Relaxed structures: PdO2

Hydrostatic pressure was applied to PdO2. The atoms and the lattice relaxed at each pressure.

PdO2 (P42/mnm), unstable to distortion according to a learned potential, relaxed in PBE (Quantum ESPRESSO):
{"group": "P4_2/mnm", "cell": {"a": 4.589, "c": 3.205}, "sites": [["O", "4f", 0.1915, 0.8085, 0.5], ["Pd", "2a", 0, 0, 0]]}

PdO2 (P42/mnm), at 2 GPa, relaxed in PBE (Quantum ESPRESSO):
{"group": "P4_2/mnm", "cell": {"a": 4.569, "c": 3.199}, "sites": [["O", "4f", 0.1915, 0.8085, 0.5], ["Pd", "2a", 0, 0, 0]]}

PdO2 (P42/mnm), at 4 GPa, relaxed in PBE (Quantum ESPRESSO):
{"group": "P4_2/mnm", "cell": {"a": 4.55, "c": 3.193}, "sites": [["O", "4f", 0.1914, 0.8086, 0.5], ["Pd", "2a", 0, 0, 0]]}

PdO2 (P42/mnm), at 8 GPa, relaxed in PBE (Quantum ESPRESSO):
{"group": "P4_2/mnm", "cell": {"a": 4.514, "c": 3.182}, "sites": [["O", "4f", 0.1913, 0.8087, 0.5], ["Pd", "2a", 0, 0, 0]]}
